Relaxed structures: NbW2MoS8

One point defect at a time was put into NbW2MoS8: W vacancy (site 1 of 2); S-on-W antisite (site 1 of 2). The perfect cell has 24 atoms. Its lattice was held, and the atoms relaxed.

A neutral S-on-W antisite (site 1 of 2) in NbW2MoS8 (Pmm2), 24-atom cell, relaxed in r2SCAN+D3(BJ) (VASP):
{"group": "Amm2", "cell": {"a": 12.197, "b": 6.427, "c": 11.134}, "sites": [["Mo", "4d", 0, 0.2494, 0.3342], ["Nb", "2a", 0, 0, 0.0871], ["Nb", "2a", 0, 0, 0.5875], ["S", "2b", 0.5, 0, 0.3494], ["S", "4c", 0.1264, 0, 0.4168], ["S", "4c", 0.1266, 0, 0.9165], ["S", "4c", 0.3733, 0, 0.591], ["S", "4c", 0.3746, 0, 0.0855], ["S", "8f", 0.129, 0.2498, 0.171], ["S", "8f", 0.3725, 0.241, 0.8365], ["W", "2b", 0.5, 0, 0.9187], ["W", "4e", 0.5, 0.2389, 0.6697]]}

A neutral S-on-W antisite (site 1 of 2) in NbW2MoS8 (Pmm2), 24-atom cell, relaxed in rev-vdW-DF2 (VASP):
{"group": "Amm2", "cell": {"a": 12.19, "b": 6.422, "c": 11.127}, "sites": [["Mo", "4d", 0, 0.2495, 0.3345], ["Nb", "2a", 0, 0, 0.0869], ["Nb", "2a", 0, 0, 0.5871], ["S", "2b", 0.5, 0, 0.3499], ["S", "4c", 0.1278, 0, 0.4169], ["S", "4c", 0.1281, 0, 0.9165], ["S", "4c", 0.3724, 0, 0.5894], ["S", "4c", 0.3727, 0, 0.0864], ["S", "8f", 0.1303, 0.2499, 0.171], ["S", "8f", 0.3703, 0.2393, 0.8363], ["W", "2b", 0.5, 0, 0.9201], ["W", "4e", 0.5, 0.2394, 0.6696]]}
